Sc2InN (R-3m)

The starting structure is a calculated one from the Alexandria database (agm005647990).

Method
The geometry is from r2SCAN (our DFT code, 500 eV cutoff) under symmetry constraints. Values from the hybrid HSE06 (our DFT code) follow a separate relaxation.

Computing times, on virtual CPUs of a shared AMD EPYC server
Method | k-points | One run
r2SCAN (our DFT code) | 14×14×14 | 58 s on 1 CPU
TM (VASP) | 14×14×14 | not given
r2SCAN+D3(BJ)-ATM (our DFT code) | 14×14×14 | 32 s on 1 CPU
HSE06 (our DFT code) | 11×11×11 | 28 s on 8 CPUs
HISS (our DFT code) | 11×11×11 | 32 s on 8 CPUs
One run is the wall time to compute the 4-atom cell from scratch, at fixed geometry with those k-points, plus any analysis of its bands, orbitals and charges, which differs between methods.

The plasma energy is the unscreened one, from the bands' slopes on the Fermi surface, which was sampled on a fine grid of its own, and not on the k-mesh. It is not the plasmon's energy, which is shifted by transitions between bands. Among metals that have been measured, Drude fits to optical data mostly come within 10% of such values for simple and noble metals. They are up to about 40% lower for transition metals and their compounds, and lower still for strongly correlated ones. The mean over directions is a root mean square, and can be far from the value in any one direction: here the values in the basal plane and along c differ by a factor of up to 1.8. The resistivity is only the part that phonons cause in a perfect, ordered crystal, by the Boltzmann equation with harmonic phonons and no thermal expansion. In tests, half of 74 compounds measured 1.1 to 2 times r2SCAN's value, or 1.2 to 2.1 times PBEsol's, in part from their defects. A quarter measured more, carbides often several times as much, and a few about a third less than was computed. The mean over directions is the inverse of the mean conductivity, and is near a polycrystal's value. HSE06 tends to make a metal's bands too wide and its moments too large, so a GGA is often nearer to measurement.

Structure
The crystal is trigonal (R-3m). Its primitive cell in fractional coordinates:
a, b, c = 3.268, 3.268, 7.64 Å; α, β, γ = 102.35°, 102.35°, 60°
N 0.5 0.5 0.5
Sc 0.2208 0.2208 0.6623
Sc 0.7792 0.7792 0.3377
In 0 0 0

Properties
Method | Formation energy (eV/atom) | Volume per atom (Å³) | Resistivity from phonons at 300 K (mean over directions), in μΩ cm | Drude plasma energy (mean over directions), in eV
r2SCAN | −1.348 | 17.12 | 20.0 | 4.43
HSE06 | −1.287 | 17.06 | n/a | n/a

It has no band gap in r2SCAN, and the states at the Fermi level are mainly Sc d. It has none in HSE06 or HISS either.

Stability
At 0 K, r2SCAN finds no imaginary vibration in a supercell of 500 atoms.